Relaxed structures: Ta3Au

A uniaxial stress strained Ta3Au along [001]. Positive strain is tensile. The atoms and the rest of the lattice relaxed, so that the only stress is the imposed one.

Ta3Au (Pm-3n), relaxed in SCAN+rVV10 (VASP):
{"group": "Pm-3n", "cell": {"a": 5.154}, "sites": [["Au", "2a", 0, 0, 0], ["Ta", "6c", 0, 0.5, 0.25]]}

Ta3Au (Pm-3n), -0.5% uniaxial strain along [001], relaxed in r2SCAN (our DFT code):
{"group": "P4_2/mmc", "cell": {"a": 5.216, "c": 5.184}, "sites": [["Au", "2c", 0, 0.5, 0], ["Ta", "2e", 0, 0, 0.25], ["Ta", "4k", 0.2503, 0.5, 0.5]]}

Ta3Au (Pm-3n), -0.5% uniaxial strain along [001], relaxed in PBEsol (our DFT code):
{"group": "P4_2/mmc", "cell": {"a": 5.184, "c": 5.152}, "sites": [["Au", "2c", 0, 0.5, 0], ["Ta", "2e", 0, 0, 0.25], ["Ta", "4k", 0.2503, 0.5, 0.5]]}

Ta3Au (Pm-3n), -0.5% uniaxial strain along [001], relaxed in SCAN+rVV10 (VASP):
{"group": "P4_2/mmc", "cell": {"a": 5.159, "c": 5.128}, "sites": [["Au", "2c", 0, 0.5, 0], ["Ta", "2e", 0, 0, 0.25], ["Ta", "4k", 0.2503, 0.5, 0.5]]}

Ta3Au (Pm-3n), -0.5% uniaxial strain along [001], relaxed in HSE12s (our DFT code):
{"group": "P4_2/mmc", "cell": {"a": 5.218, "c": 5.187}, "sites": [["Au", "2c", 0, 0.5, 0], ["Ta", "2e", 0, 0, 0.25], ["Ta", "4k", 0.2504, 0.5, 0.5]]}

Ta3Au (Pm-3n), -0.5% uniaxial strain along [001], relaxed in HSE06 (our DFT code):
{"group": "P4_2/mmc", "cell": {"a": 5.22, "c": 5.188}, "sites": [["Au", "2c", 0, 0.5, 0], ["Ta", "2e", 0, 0, 0.25], ["Ta", "4k", 0.2505, 0.5, 0.5]]}

Ta3Au (Pm-3n), +0.5% uniaxial strain along [001], relaxed in r2SCAN (our DFT code):
{"group": "P4_2/mmc", "cell": {"a": 5.205, "c": 5.236}, "sites": [["Au", "2c", 0, 0.5, 0], ["Ta", "2e", 0, 0, 0.25], ["Ta", "4k", 0.2497, 0.5, 0.5]]}

Ta3Au (Pm-3n), +0.5% uniaxial strain along [001], relaxed in PBEsol (our DFT code):
{"group": "P4_2/mmc", "cell": {"a": 5.172, "c": 5.204}, "sites": [["Au", "2c", 0, 0.5, 0], ["Ta", "2e", 0, 0, 0.25], ["Ta", "4k", 0.2497, 0.5, 0.5]]}

Ta3Au (Pm-3n), +0.5% uniaxial strain along [001], relaxed in SCAN+rVV10 (VASP):
{"group": "P4_2/mmc", "cell": {"a": 5.148, "c": 5.179}, "sites": [["Au", "2c", 0, 0.5, 0], ["Ta", "2e", 0, 0, 0.25], ["Ta", "4k", 0.2497, 0.5, 0.5]]}

Ta3Au (Pm-3n), +0.5% uniaxial strain along [001], relaxed in HSE12s (our DFT code):
{"group": "P4_2/mmc", "cell": {"a": 5.207, "c": 5.239}, "sites": [["Au", "2c", 0, 0.5, 0], ["Ta", "2e", 0, 0, 0.25], ["Ta", "4k", 0.2496, 0.5, 0.5]]}

Ta3Au (Pm-3n), +0.5% uniaxial strain along [001], relaxed in HSE06 (our DFT code):
{"group": "P4_2/mmc", "cell": {"a": 5.208, "c": 5.24}, "sites": [["Au", "2c", 0, 0.5, 0], ["Ta", "2e", 0, 0, 0.25], ["Ta", "4k", 0.2496, 0.5, 0.5]]}

Ta3Au (Pm-3n), +1% uniaxial strain along [001], relaxed in r2SCAN (our DFT code):
{"group": "P4_2/mmc", "cell": {"a": 5.199, "c": 5.262}, "sites": [["Au", "2c", 0, 0.5, 0], ["Ta", "2e", 0, 0, 0.25], ["Ta", "4k", 0.2494, 0.5, 0.5]]}

Ta3Au (Pm-3n), +1% uniaxial strain along [001], relaxed in PBEsol (our DFT code):
{"group": "P4_2/mmc", "cell": {"a": 5.166, "c": 5.23}, "sites": [["Au", "2c", 0, 0.5, 0], ["Ta", "2e", 0, 0, 0.25], ["Ta", "4k", 0.2493, 0.5, 0.5]]}

Ta3Au (Pm-3n), +1% uniaxial strain along [001], relaxed in SCAN+rVV10 (VASP):
{"group": "P4_2/mmc", "cell": {"a": 5.142, "c": 5.205}, "sites": [["Au", "2c", 0, 0.5, 0], ["Ta", "2e", 0, 0, 0.25], ["Ta", "4k", 0.2494, 0.5, 0.5]]}

Ta3Au (Pm-3n), +1% uniaxial strain along [001], relaxed in HSE12s (our DFT code):
{"group": "P4_2/mmc", "cell": {"a": 5.202, "c": 5.265}, "sites": [["Au", "2c", 0, 0.5, 0], ["Ta", "2e", 0, 0, 0.25], ["Ta", "4k", 0.2493, 0.5, 0.5]]}

Ta3Au (Pm-3n), +1% uniaxial strain along [001], relaxed in HSE06 (our DFT code):
{"group": "P4_2/mmc", "cell": {"a": 5.203, "c": 5.266}, "sites": [["Au", "2c", 0, 0.5, 0], ["Ta", "2e", 0, 0, 0.25], ["Ta", "4k", 0.2491, 0.5, 0.5]]}

Ta3Au (Pm-3n), +1% uniaxial strain along [001], other dimensions held, relaxed in r2SCAN (our DFT code):
{"group": "P4_2/mmc", "cell": {"a": 5.21, "c": 5.262}, "sites": [["Au", "2c", 0, 0.5, 0], ["Ta", "2e", 0, 0, 0.25], ["Ta", "4k", 0.2495, 0.5, 0.5]]}

Ta3Au (Pm-3n), +1% uniaxial strain along [001], other dimensions held, relaxed in PBEsol (our DFT code):
{"group": "P4_2/mmc", "cell": {"a": 5.178, "c": 5.23}, "sites": [["Au", "2c", 0, 0.5, 0], ["Ta", "2e", 0, 0, 0.25], ["Ta", "4k", 0.2495, 0.5, 0.5]]}

Ta3Au (Pm-3n), +1% uniaxial strain along [001], other dimensions held, relaxed in SCAN+rVV10 (VASP):
{"group": "P4_2/mmc", "cell": {"a": 5.154, "c": 5.205}, "sites": [["Au", "2c", 0, 0.5, 0], ["Ta", "2e", 0, 0, 0.25], ["Ta", "4k", 0.2495, 0.5, 0.5]]}

Ta3Au (Pm-3n), +1% uniaxial strain along [001], other dimensions held, relaxed in HSE12s (our DFT code):
{"group": "P4_2/mmc", "cell": {"a": 5.213, "c": 5.265}, "sites": [["Au", "2c", 0, 0.5, 0], ["Ta", "2e", 0, 0, 0.25], ["Ta", "4k", 0.2494, 0.5, 0.5]]}

Ta3Au (Pm-3n), +1% uniaxial strain along [001], other dimensions held, relaxed in HSE06 (our DFT code):
{"group": "P4_2/mmc", "cell": {"a": 5.214, "c": 5.266}, "sites": [["Au", "2c", 0, 0.5, 0], ["Ta", "2e", 0, 0, 0.25], ["Ta", "4k", 0.2493, 0.5, 0.5]]}
